Relaxed structures: Cu3O2F2

Films of Cu3O2F2 with (010) faces were cut to different thicknesses. Each has the bulk's composition, and bare surfaces. Indices refer to the conventional cell of the ordered crystal (P21/c). The in-plane lattice was held at the bulk's, and all atoms relaxed.

Cu3O2F2 (P21/c), spin-polarized, relaxed in HSE06:
{"group": "P2_1/c", "cell": {"a": 5.587, "b": 6.125, "c": 5.301, "beta": 115.96}, "sites": [["Cu", "2a", 0, 0, 0], ["Cu", "4e", 0.4647, 0.1193, 0.7552], ["F", "4e", 0.2305, 0.6211, 0.8726], ["O", "4e", 0.3216, 0.1256, 0.0322]]}

Cu3O2F2 (P21/c), spin-polarized, relaxed in PBEsol (doubtful):
{"group": "P2_1/c", "cell": {"a": 5.6, "b": 5.991, "c": 5.24, "beta": 116.0}, "sites": [["Cu", "2a", 0, 0, 0], ["Cu", "4e", 0.4683, 0.1216, 0.7518], ["F", "4e", 0.2233, 0.6173, 0.8776], ["O", "4e", 0.3189, 0.124, 0.0266]]}

Cu3O2F2 (P21/c), spin-polarized, relaxed in r2SCAN:
{"group": "P2_1/c", "cell": {"a": 5.548, "b": 6.065, "c": 5.266, "beta": 115.72}, "sites": [["Cu", "2a", 0, 0, 0], ["Cu", "4e", 0.4644, 0.1173, 0.7512], ["F", "4e", 0.2278, 0.6191, 0.8792], ["O", "4e", 0.3211, 0.1267, 0.0307]]}

The (010) surface of Cu3O2F2 (P21/c), 6.0 Å film, spin-polarized, relaxed in HSE06:
14
Lattice="5.3035 0.0204 0 -2.462 5.0155 0 0 0 17.4816" pbc="T T F"
F 3.95 1.364 6.404
O 0.978 3.456 6.578
Cu 2.602 2.684 6.667
Cu 0.29 5.004 7.298
F -1.256 3.833 7.791
Cu 0.183 2.29 7.861
O 1.968 1.503 8.101
O -0.683 1.492 9.381
Cu 2.834 2.3 9.62
F 1.396 3.843 9.69
Cu -2.362 4.994 10.184
Cu -0.05 2.674 10.815
O -1.674 3.446 10.904
F 1.298 1.354 11.078

The (010) surface of Cu3O2F2 (P21/c), 6.0 Å film, spin-polarized, relaxed in PBEsol (doubtful):
14
Lattice="5.2395 -0.0004 0 -2.4522 5.0328 0 0 0 17.4816" pbc="T T F"
F 3.912 1.376 6.443
O 0.964 3.477 6.64
Cu 2.555 2.681 6.697
Cu 0.314 5.025 7.38
F -1.278 3.815 7.815
Cu 0.171 2.319 7.886
O 1.892 1.436 8.184
O 4.512 1.436 9.297
Cu 2.791 2.319 9.595
F 1.341 3.815 9.667
Cu -2.306 5.026 10.101
Cu -0.065 2.681 10.784
O -1.656 3.477 10.841
F 1.293 1.376 11.038

The (010) surface of Cu3O2F2 (P21/c), 6.0 Å film, spin-polarized, relaxed in r2SCAN:
14
Lattice="5.2637 0.0303 0 -2.434 4.9854 0 0 0 17.4816" pbc="T T F"
F 3.965 1.365 6.454
O 0.97 3.437 6.569
Cu 2.595 2.676 6.689
Cu 0.31 4.971 7.334
F -1.268 3.83 7.816
Cu 0.169 2.278 7.86
O 1.947 1.492 8.121
O -0.685 1.477 9.36
Cu 2.8 2.293 9.622
F 1.364 3.845 9.666
Cu -2.322 4.956 10.148
Cu -0.037 2.661 10.793
O -1.662 3.422 10.913
F 1.333 1.349 11.028

The (010) surface of Cu3O2F2 (P21/c), 9.0 Å film, spin-polarized, relaxed in HSE06:
21
Lattice="5.3035 0.0204 0 -2.462 5.0155 0 0 0 20.4772" pbc="T T F"
F 3.995 1.354 6.376
O 1.006 3.437 6.525
Cu 2.636 2.672 6.609
Cu 0.333 4.992 7.249
F -1.21 3.821 7.779
Cu 0.229 2.31 7.863
O 2.021 1.5 8.045
O -0.627 1.61 9.452
F 1.437 3.871 9.504
Cu 2.855 2.307 9.558
Cu 0 0 10.239
Cu -0.014 2.729 10.919
F 1.404 1.165 10.973
O 3.468 3.426 11.025
O 0.821 3.536 12.432
Cu 2.613 2.726 12.614
F 4.052 1.215 12.698
Cu 2.509 0.044 13.228
Cu 0.206 2.364 13.868
O 1.836 1.599 13.953
F -1.154 3.682 14.102

The (010) surface of Cu3O2F2 (P21/c), 9.0 Å film, spin-polarized, relaxed in r2SCAN:
21
Lattice="5.2637 0.0303 0 -2.434 4.9854 0 0 0 20.4772" pbc="T T F"
F 4.026 1.327 6.466
O 1.009 3.393 6.533
Cu 2.641 2.641 6.657
Cu 0.361 4.934 7.306
F -1.22 3.795 7.791
Cu 0.219 2.272 7.873
O 2 1.464 8.089
O -0.621 1.596 9.459
F 1.406 3.87 9.484
Cu 2.82 2.299 9.572
Cu 0 0 10.239
Cu 0.01 2.717 10.905
F 1.424 1.146 10.993
O 3.451 3.42 11.019
O 0.829 3.552 12.389
Cu 2.611 2.744 12.604
F 4.05 1.221 12.686
Cu 2.469 0.082 13.171
Cu 0.189 2.374 13.821
O 1.821 1.623 13.944
F -1.197 3.689 14.012

The (010) surface of Cu3O2F2 (P21/c), 12.0 Å film, spin-polarized, relaxed in HSE06:
28
Lattice="5.3035 0.0204 0 -2.462 5.0155 0 0 0 23.4729" pbc="T T F"
F 3.973 1.361 6.338
O 0.986 3.445 6.496
Cu 2.616 2.678 6.571
Cu 0.312 5.001 7.216
F -1.232 3.826 7.749
Cu 0.21 2.323 7.838
O 1.999 1.509 8.011
O -0.643 1.615 9.42
Cu 2.838 2.32 9.515
F 1.408 3.871 9.492
Cu 5.28 0.025 10.21
Cu -0.033 2.698 10.921
F 1.379 1.163 10.969
O 3.449 3.427 10.98
F 4.031 1.174 12.504
O 0.797 3.416 12.493
Cu 2.619 2.708 12.552
Cu 2.629 0.015 13.263
Cu 0.186 2.309 13.958
F -1.243 3.861 13.981
O 2.008 1.625 14.053
O -0.653 1.498 15.462
Cu 2.862 2.334 15.635
F 1.42 3.837 15.723
Cu -2.34 4.99 16.257
Cu -0.036 2.668 16.902
O -1.665 3.435 16.977
F 1.322 1.35 17.135

The (010) surface of Cu3O2F2 (P21/c), 12.0 Å film, spin-polarized, relaxed in PBEsol (doubtful):
28
Lattice="5.2395 -0.0004 0 -2.4522 5.0328 0 0 0 23.4729" pbc="T T F"
F 3.946 1.358 6.499
O 0.97 3.455 6.597
Cu 2.575 2.678 6.709
Cu 0.317 5.009 7.345
F -1.251 3.819 7.833
Cu 0.213 2.345 7.927
O 1.907 1.437 8.147
O -0.643 1.626 9.462
F 1.33 3.945 9.527
Cu 2.773 2.285 9.577
Cu 5.222 0.01 10.221
F 1.39 1.123 10.988
Cu -0.019 2.702 10.951
O 3.401 3.434 10.978
F 4.01 1.123 12.484
Cu 2.6 2.702 12.522
O 0.781 3.434 12.495
Cu 2.603 0.01 13.251
Cu 0.153 2.285 13.896
F -1.29 3.945 13.946
O 1.977 1.626 14.011
O 4.527 1.436 15.326
Cu 2.833 2.345 15.546
F 1.369 3.819 15.64
Cu -2.303 5.009 16.128
Cu -0.044 2.678 16.763
O -1.65 3.455 16.876
F 1.326 1.359 16.973

The (010) surface of Cu3O2F2 (P21/c), 12.0 Å film, spin-polarized, relaxed in r2SCAN:
28
Lattice="5.2637 0.0303 0 -2.434 4.9854 0 0 0 23.4729" pbc="T T F"
F 4.002 1.35 6.445
O 0.986 3.417 6.518
Cu 2.618 2.665 6.636
Cu 0.335 4.957 7.286
F -1.245 3.816 7.774
Cu 0.196 2.297 7.86
O 1.975 1.487 8.067
O -0.642 1.612 9.439
Cu 2.798 2.314 9.549
F 1.363 3.882 9.504
Cu 5.234 0.045 10.228
Cu -0.014 2.698 10.918
F 1.404 1.156 10.977
O 3.427 3.429 10.992
F 4.036 1.171 12.496
O 0.795 3.414 12.481
Cu 2.618 2.713 12.555
Cu 2.602 0.03 13.245
Cu 0.166 2.299 13.924
O 1.99 1.627 14.034
F -1.268 3.867 13.969
O -0.656 1.471 15.406
Cu 2.828 2.313 15.613
F 1.387 3.832 15.699
Cu -2.297 4.942 16.187
Cu -0.014 2.65 16.837
F 1.37 1.335 17.028
O -1.646 3.401 16.955
